Crystal record: LaScInN3 (P2/m)

This crystal was modelled from YScInN3 (P2/m; itself made from ScN by substitution) by replacing Y by La.

Method
The geometry is from HSE06 (our DFT code, 420 eV cutoff) under symmetry constraints. Values from r2SCAN (our DFT code) and the machine-learned potential MACE-MPA-0 follow a separate relaxation.

Computing times, on virtual CPUs of a shared AMD EPYC server
Method | k-points | One run
HSE06 (our DFT code) | 4×7×3 | 64 s on 2 CPUs
HSE06 (VASP) | 3×5×2 | not given
r2SCAN (our DFT code) | 4×7×3 | 50 s on 1 CPU
r2SCAN+rVV10 (VASP) | 4×7×3 | not given
HISS (our DFT code) | 2×4×2 | 63 s on 1 CPU
MACE-MPA-0 | n/a | under 1 s on 1 CPU
One run is the wall time to compute the 12-atom cell from scratch, at fixed geometry with those k-points, plus any analysis of its bands, orbitals and charges, which differs between methods. Semilocal runs correct the energies, forces and stresses of HSE06 (VASP) for a coarse k-mesh, and a single run's time leaves them out.

A machine-learned potential finds that this structure, once disturbed, distorts and gains at least 62 meV per atom.

Structure
Monoclinic, P2/m (No. 10), with a = 6.038 Å, b = 3.435 Å, c = 8.209 Å, β = 90.4°
N 2m (0.630, 0, 0.165), 2n (0.178, 1/2, 0.157), 1c (0, 0, 1/2), 1h (1/2, 1/2, 1/2)
Sc 2m (0.344, 0, 0.324)
La 2n (0.167, 1/2, 0.677)
In 1a (0, 0, 0), 1e (1/2, 1/2, 0)

Properties
Property | Method and value
Band gap (eV) | HSE06 gives 1.29, r2SCAN gives 0.68
Formation energy (eV/atom) | HSE06 gives −0.875, r2SCAN gives −1.033, MACE-MPA-0 gives −0.889
Volume per atom (Å³) | HSE06 gives 14.19, r2SCAN gives 14.33, MACE-MPA-0 gives 14.42
Bulk modulus (GPa) | MACE-MPA-0 gives 134
Harmonic-mean electron mass (m_e) | r2SCAN gives 0.531
Harmonic-mean hole mass (m_e) | r2SCAN gives 0.58

In HSE06 the gap is indirect; the conduction edge is mainly Sc d and La d. The hybrid HISS in our DFT code disagrees on the band gap, giving 1.78 eV. Local-orbital AM05 in the program SIESTA disagrees on the band gap, giving 0.26 eV. TASK in the program GPAW has no result, as it didn't converge within the allowed steps.

Stability
At 0 K, PBEsol in our DFT code finds it unstable, with imaginary vibration at the zone centre (down to 275i cm⁻¹).